Crystal record: BaTeP2O8 (C2/m)

The starting structure is a calculated one from the Open Quantum Materials Database.

Structure relaxed by HSE06 in the program VASP. Relaxed separately: r2SCAN (VASP) and the machine-learned potential MACE-MPA-0.

Computing times, on virtual CPUs of a shared Intel Xeon server
Method | k-points | One run
HSE06 (VASP) | 3×3×2 | 6.9 min on 6 CPUs
r2SCAN (VASP) | 5×5×3 | 4.9 min on 1 CPU
MS0 (VASP) | 5×5×3 | 3.5 min on 2 CPUs
r2SCANh (VASP) | 3×3×2 | 2.2 min on 8 CPUs
HSE06+BSE (VASP) | 6×6×3 | 27 min on 16 CPUs
MACE-MPA-0 | n/a | under 1 s on 1 CPU
One run is the wall time to compute the 12-atom cell from scratch, at fixed geometry with those k-points, plus any analysis of its bands, orbitals and charges, which differs between methods. Semilocal runs correct the energies, forces and stresses of HSE06 (VASP) for a coarse k-mesh, and a single run's time leaves them out. The time of a method with +BSE in its name includes its semilocal bands and screening, but not the run whose gap it borrows.

A machine-learned potential finds that this structure, once disturbed, distorts and gains at least 8 meV per atom. Spin-orbit coupling is left out of the properties listed below, though the crystal holds Te. The formation energy's elemental references include orthorhombic P. The HSE06 k-mesh is coarse, which can put its gap about 0.05 eV off.

Monoclinic, C2/m (No. 12), with a = 8.397 Å, b = 5.342 Å, c = 8.110 Å, β = 93.6°
O 4i (0.244, 0, 0.572), 4i (0.696, 0, 0.113), 8j (0.026, 0.264, 0.299)
P 4i (0.632, 0, 0.282)
Te 2c (0, 0, 1/2)
Ba 2a (0, 0, 0)

Ba has 6 O at 2.76 to 2.80 Å; Te has 6 O at 2.09 to 2.18 Å; P has 4 O at 1.50 to 1.55 Å.

Property | Method and value
Band gap (eV) | HSE06 gives 4.34, r2SCAN gives 3.44
Formation energy (eV/atom) | HSE06 gives −2.258, r2SCAN gives −2.346, MACE-MPA-0 gives −2.322
Volume per atom (Å³) | HSE06 gives 15.13, r2SCAN gives 14.89, MACE-MPA-0 gives 15.69
Bulk modulus (GPa) | MACE-MPA-0 gives 57
Harmonic-mean electron mass (m_e) | r2SCAN gives 1.465
Harmonic-mean hole mass (m_e) | r2SCAN gives 3.13

In HSE06 the gap is indirect. TASK in the program GPAW has no result, as it didn't converge within the allowed steps. Excitons were added by the Bethe-Salpeter equation (HSE06+BSE, in VASP), on r2SCAN bands moved rigidly to the gap of HSE06. In tests, such excitons' binding energies lay 10 to 90% above those of published calculations. The ions are held still. In a polar crystal their screening weakens the real binding, at times severalfold if it is well under 1 eV. The equation's k-mesh and limited bands can put its refractive index 5% off, or 10% near the absorption edge. HSE06's gap is often 1 to 3 eV too narrow in a wide-gap crystal, and about 1 eV in a thin film, which puts the excitons too low by as much, and an index up to 15% too high. In HSE06+BSE, the lowest direct exciton's binding energy is 0.83 eV, the lowest bright exciton's energy is 3.55 eV and the mean refractive index at 589 nm is 1.93. The binding energy counts from the smallest direct gap, and that exciton is bright.

At 0 K, MACE-MPA-0 finds it unstable, with imaginary vibration at the zone centre (down to 104i cm⁻¹).